Relaxed structures: Sn5SiGe6

One point defect at a time was put into Sn5SiGe6: Ge-on-Sn antisite (next to 1 Ge, 2 Si and 1 Sn); Sn vacancy (next to 1 Ge and 3 Sn). The perfect cell has 24 atoms. Its lattice was held, and the atoms relaxed.

Sn5SiGe6 (P1), relaxed in PBEsol:
24
Lattice="-0.0082 -8.4972 0.009 2.4605 -4.2388 -6.9673 11.1098 -2.1136 0.0097" pbc="T T T"
Ge 2.54 -8.488 -6.887
Ge 2.544 -4.24 -6.891
Ge 4.904 -8.488 -6.087
Ge 4.908 -4.24 -6.092
Sn 9.604 -10.603 -5.758
Sn 9.609 -6.355 -5.762
Ge 12.102 -10.603 -4.987
Ge 12.106 -6.355 -4.991
Ge 5.248 -10.611 -4.667
Ge 5.252 -6.362 -4.672
Sn 7.746 -10.612 -3.709
Sn 7.75 -6.364 -3.714
Sn 1.301 -10.613 -3.503
Sn 1.305 -6.364 -3.507
Ge 3.754 -10.616 -2.586
Ge 3.758 -6.368 -2.59
Si 8.163 -8.487 -2.294
Si 8.167 -4.238 -2.299
Sn 10.603 -8.488 -1.363
Sn 10.608 -4.24 -1.367
Ge 3.97 -8.49 -1.184
Ge 3.974 -4.242 -1.188
Sn 6.474 -8.49 -0.387
Sn 6.478 -4.242 -0.392

A neutral Ge-on-Sn antisite (next to 1 Ge, 2 Si and 1 Sn) in Sn5SiGe6 (P1), 24-atom cell, relaxed in PBEsol:
24
Lattice="-0.0082 -8.4972 0.009 2.4605 -4.2388 -6.9673 11.1098 -2.1136 0.0097" pbc="T T T"
Ge 2.488 -8.497 -6.891
Ge 2.567 -4.228 -6.88
Ge 4.892 -8.501 -6.079
Ge 4.941 -4.227 -6.07
Sn 9.617 -6.358 -5.756
Sn 9.5 -10.602 -5.692
Ge 12.039 -10.602 -4.986
Ge 12.117 -6.357 -4.988
Ge 5.255 -6.367 -4.674
Ge 5.356 -10.607 -4.619
Ge 7.738 -10.612 -3.7
Sn 7.755 -6.364 -3.708
Sn 1.325 -10.607 -3.511
Sn 1.311 -6.371 -3.505
Ge 3.785 -10.614 -2.586
Ge 3.767 -6.37 -2.585
Si 8.139 -8.583 -2.363
Si 8.153 -4.142 -2.363
Sn 10.58 -8.509 -1.384
Sn 10.61 -4.217 -1.383
Ge 3.983 -8.496 -1.175
Ge 3.97 -4.237 -1.183
Sn 6.492 -8.498 -0.396
Sn 6.487 -4.235 -0.405

A neutral Sn vacancy (next to 1 Ge and 3 Sn) in Sn5SiGe6 (P1), 24-atom cell, relaxed in PBEsol:
23
Lattice="-0.0082 -8.4972 0.009 2.4605 -4.2388 -6.9673 11.1098 -2.1136 0.0097" pbc="T T T"
Ge 2.534 -4.244 -6.901
Ge 2.458 -8.516 -6.813
Ge 4.88 -8.487 -6.085
Ge 4.917 -4.244 -6.106
Sn 9.614 -6.308 -5.935
Ge 11.624 -10.708 -5.234
Ge 12.098 -6.37 -4.973
Ge 5.247 -10.615 -4.679
Ge 5.277 -6.364 -4.666
Sn 7.826 -6.381 -3.766
Sn 7.756 -10.602 -3.676
Sn 12.347 -8.651 -3.66
Sn 1.328 -10.527 -3.574
Ge 3.715 -6.401 -2.63
Ge 3.841 -10.573 -2.528
Si 8.174 -4.282 -2.272
Si 8.144 -8.445 -2.21
Sn 10.646 -8.477 -1.417
Sn 10.653 -4.285 -1.39
Ge 3.993 -4.284 -1.192
Ge 4.116 -8.426 -1.112
Sn 6.537 -4.635 -0.224
Sn 6.645 -7.885 -0.065
